ZnAlGaSe2STe (P1)

ZnAlGaSe2STe was modelled from ZnInGaSe3Te (P1) by replacing 33.3% of the Se by S in an ordered pattern, then replacing In by Al.

PBEsol: plane-wave DFT (our DFT code), gave the structure
HSE06: hybrid DFT (our DFT code), relaxed for itself
PET-MAD-S 1.6: machine-learned potential, relaxed for itself

Computing times, on virtual CPUs of a shared AMD EPYC server
Method | k-points | One run
PBEsol (our DFT code) | 5×5×5 | 69 s on 1 CPU
r2SCAN (our DFT code) | 5×5×5 | 62 s on 1 CPU
TASK (VASP) | 5×5×5 | not given
HISS (our DFT code) | 3×3×3 | 83 s on 1 CPU
HSE06 (our DFT code) | 3×3×3 | 79 s on 1 CPU
HSE06 (VASP) | 3×3×3 | not given
PET-MAD-S 1.6 | n/a | under 1 s on 1 CPU
One run is the wall time to compute the 7-atom cell from scratch, at fixed geometry with those k-points, plus any analysis of its bands, orbitals and charges, which differs between methods. Semilocal runs correct the energies, forces and stresses of HISS (our DFT code) and HSE06 (our DFT code) for a coarse k-mesh, and a single run's time leaves them out.

Spin-orbit coupling is left out of the properties listed below, though the crystal holds Te. The formation energy's elemental references include the S8 molecule. The HSE06 k-mesh is coarse, which can put its gap about 0.05 eV off.

Property | PBEsol | HSE06 | PET-MAD-S 1.6
Band gap (eV) | 1.68 | 2.67 | n/a
Formation energy (eV/atom) | −0.650 | −0.812 | −0.830
Volume per atom (Å³) | 24.41 | 25.31 | 25.10
Mean static permittivity | 10.4 | n/a | n/a
Bulk modulus (GPa) | 42 | 41 | 42

In PBEsol the gap is direct; the valence edge is mainly Te p and Se p. Local-orbital rev-vdW-DF2 in the program CP2K has no result, as it failed a test of convergence.

At 0 K, PBEsol finds no imaginary vibration at the zone centre.

The crystal is triclinic (P1). Its primitive cell in POSCAR format:
ZnAlGaSe2STe
1.0
5.6312 -0.0233 0.0369
-0.1468 5.5399 -0.019
-2.6395 -2.7186 5.4686
Zn Ga S Se Al Te
1 1 1 2 1 1
Direct
0.0021 0.0053 0.9941
0.2542 0.7821 0.5176
0.1296 0.1422 0.7529
0.3891 0.9051 0.2613
0.615 0.6202 0.738
0.4762 0.509 0.9966
0.8553 0.3753 0.2854